Computed properties of HfNi2GaAs (I4mm)

The starting structure is that of HoNi2Si2 (I4/mmm), with Ho replaced by Hf and Si replaced by equal parts of Ga and As in one ordered arrangement.

How was it computed?
Quantum ESPRESSO relaxed the cell in PBE, with GBRV 1.5 ultrasoft PBE pseudopotentials, cutoffs of 50 Ry for the orbitals and 400 Ry for the density, and Gaussian smearing of 0.1 eV. A copy was also relaxed with the machine-learned potential MACE-MPA-0.

Computing times, on virtual CPUs of a shared server
Method | k-points | One run
PBE (Quantum ESPRESSO) | 10×10×10 | 1.7 min on 8 CPUs
MACE-MPA-0 | n/a | under 1 s on 1 CPU
One run is the wall time to compute the 5-atom cell from scratch, at fixed geometry with those k-points, plus any analysis of its bands, orbitals and charges, which differs between methods.

The density of states is a broadened average over interpolated bands, and can be 20% or more from the value at the Fermi level itself. The properties listed below are for a state with no moment on Ni.

What does the calculation predict?
Method | Formation energy (eV/atom) | Volume per atom (Å³) | Bulk modulus (GPa) | Density of states at E_F (states/eV per atom)
PBE | −0.451 | 14.90 | n/a | 0.60
MACE-MPA-0 | −0.475 | 14.71 | 151 | n/a

It has no band gap in PBE, and the states at the Fermi level are mainly Ni d and Hf d.

What is known of its stability?
At 0 K, MACE-MPA-0 finds no imaginary vibration in a supercell of 40 atoms.

Where are the atoms?
The crystal is tetragonal (I4mm). Its primitive cell in JSON:
{"lattice_angstrom": [[0.0, -3.8241, 0.0], [-3.8241, 0.0, 0.0], [1.9121, -1.9121, -5.094]], "species": ["Ni", "Ni", "Ga", "As", "Hf"], "fractional": [[0.2489, 0.2511, 0.5022], [0.7489, 0.7511, 0.5022], [0.3806, 0.6194, 0.2389], [0.6181, 0.3819, 0.7638], [0.0035, 0.9965, 0.9929]]}